Relaxed structures: HfGe2TiO8

Biaxial strain was applied to HfGe2TiO8 in the (010) plane. Positive strain is tensile. Indices refer to the conventional cell of the ordered crystal (C2/m). The atoms and the rest of the lattice relaxed, so that the only stress is the imposed one.

HfGe2TiO8 (C2/m), relaxed in PBEsol (GPAW):
{"group": "C2/m", "cell": {"a": 9.184, "b": 5.951, "c": 4.61, "beta": 90.87}, "sites": [["Ge", "4e", 0.25, 0.25, 0], ["Hf", "2d", 0, 0.5, 0.5], ["O", "4i", 0.1538, 0.5, 0.1742], ["O", "4i", 0.1586, 0, 0.1993], ["O", "8j", 0.102, 0.2359, 0.7046], ["Ti", "2c", 0, 0, 0.5]]}

HfGe2TiO8 (C2/m), -2% biaxial strain in the (010) plane, relaxed in r2SCAN (VASP):
{"group": "C2/m", "cell": {"a": 8.97, "b": 6.029, "c": 4.495, "beta": 90.94}, "sites": [["Ge", "4e", 0.25, 0.25, 0], ["Hf", "2d", 0, 0.5, 0.5], ["O", "4i", 0.1542, 0.5, 0.1734], ["O", "4i", 0.1581, 0, 0.2009], ["O", "8j", 0.1024, 0.2378, 0.7057], ["Ti", "2c", 0, 0, 0.5]]}

HfGe2TiO8 (C2/m), -2% biaxial strain in the (010) plane, relaxed in PBEsol (GPAW):
{"group": "C2/m", "cell": {"a": 9.0, "b": 6.034, "c": 4.517, "beta": 90.87}, "sites": [["Ge", "4e", 0.25, 0.25, 0], ["Hf", "2d", 0, 0.5, 0.5], ["O", "4i", 0.1536, 0.5, 0.1719], ["O", "4i", 0.1584, 0, 0.2021], ["O", "8j", 0.102, 0.236, 0.7048], ["Ti", "2c", 0, 0, 0.5]]}

HfGe2TiO8 (C2/m), -1% biaxial strain in the (010) plane, relaxed in r2SCAN (VASP):
{"group": "C2/m", "cell": {"a": 9.062, "b": 5.986, "c": 4.541, "beta": 90.94}, "sites": [["Ge", "4e", 0.25, 0.25, 0], ["Hf", "2d", 0, 0.5, 0.5], ["O", "4i", 0.1543, 0.5, 0.1744], ["O", "4i", 0.1582, 0, 0.1997], ["O", "8j", 0.1024, 0.2377, 0.7055], ["Ti", "2c", 0, 0, 0.5]]}

HfGe2TiO8 (C2/m), -1% biaxial strain in the (010) plane, relaxed in PBEsol (GPAW):
{"group": "C2/m", "cell": {"a": 9.092, "b": 5.991, "c": 4.563, "beta": 90.87}, "sites": [["Ge", "4e", 0.25, 0.25, 0], ["Hf", "2d", 0, 0.5, 0.5], ["O", "4i", 0.1537, 0.5, 0.1731], ["O", "4i", 0.1584, 0, 0.2007], ["O", "8j", 0.1021, 0.236, 0.7047], ["Ti", "2c", 0, 0, 0.5]]}

HfGe2TiO8 (C2/m), +1% biaxial strain in the (010) plane, relaxed in r2SCAN (VASP):
{"group": "C2/m", "cell": {"a": 9.245, "b": 5.912, "c": 4.633, "beta": 90.94}, "sites": [["Ge", "4e", 0.25, 0.25, 0], ["Hf", "2d", 0, 0.5, 0.5], ["O", "4i", 0.1546, 0.5, 0.1758], ["O", "4i", 0.1589, 0, 0.1967], ["O", "8j", 0.102, 0.2375, 0.7047], ["Ti", "2c", 0, 0, 0.5]]}

HfGe2TiO8 (C2/m), +1% biaxial strain in the (010) plane, relaxed in PBEsol (GPAW):
{"group": "C2/m", "cell": {"a": 9.276, "b": 5.915, "c": 4.656, "beta": 90.87}, "sites": [["Ge", "4e", 0.25, 0.25, 0], ["Hf", "2d", 0, 0.5, 0.5], ["O", "4i", 0.154, 0.5, 0.1749], ["O", "4i", 0.159, 0, 0.1976], ["O", "8j", 0.1018, 0.2358, 0.7041], ["Ti", "2c", 0, 0, 0.5]]}

HfGe2TiO8 (C2/m), +2% biaxial strain in the (010) plane, relaxed in r2SCAN (VASP):
{"group": "C2/m", "cell": {"a": 9.336, "b": 5.88, "c": 4.679, "beta": 90.94}, "sites": [["Ge", "4e", 0.25, 0.25, 0], ["Hf", "2d", 0, 0.5, 0.5], ["O", "4i", 0.1548, 0.5, 0.1762], ["O", "4i", 0.1594, 0, 0.1949], ["O", "8j", 0.1017, 0.2374, 0.704], ["Ti", "2c", 0, 0, 0.5]]}

HfGe2TiO8 (C2/m), +2% biaxial strain in the (010) plane, relaxed in PBEsol (GPAW):
{"group": "C2/m", "cell": {"a": 9.368, "b": 5.883, "c": 4.702, "beta": 90.87}, "sites": [["Ge", "4e", 0.25, 0.25, 0], ["Hf", "2d", 0, 0.5, 0.5], ["O", "4i", 0.1542, 0.5, 0.1755], ["O", "4i", 0.1594, 0, 0.1958], ["O", "8j", 0.1016, 0.2357, 0.7035], ["Ti", "2c", 0, 0, 0.5]]}

HfGe2TiO8 (C2/m), +2% biaxial strain in the (010) plane, other dimensions held, relaxed in r2SCAN (VASP):
{"group": "C2/m", "cell": {"a": 9.336, "b": 5.948, "c": 4.679, "beta": 90.94}, "sites": [["Ge", "4e", 0.25, 0.25, 0], ["Hf", "2d", 0, 0.5, 0.5], ["O", "4i", 0.155, 0.5, 0.1758], ["O", "4i", 0.1595, 0, 0.1949], ["O", "8j", 0.1014, 0.2376, 0.7034], ["Ti", "2c", 0, 0, 0.5]]}

HfGe2TiO8 (C2/m), +2% biaxial strain in the (010) plane, other dimensions held, relaxed in PBEsol (GPAW):
{"group": "C2/m", "cell": {"a": 9.368, "b": 5.951, "c": 4.702, "beta": 90.87}, "sites": [["Ge", "4e", 0.25, 0.25, 0], ["Hf", "2d", 0, 0.5, 0.5], ["O", "4i", 0.1544, 0.5, 0.1752], ["O", "4i", 0.1596, 0, 0.1959], ["O", "8j", 0.1012, 0.2359, 0.7029], ["Ti", "2c", 0, 0, 0.5]]}
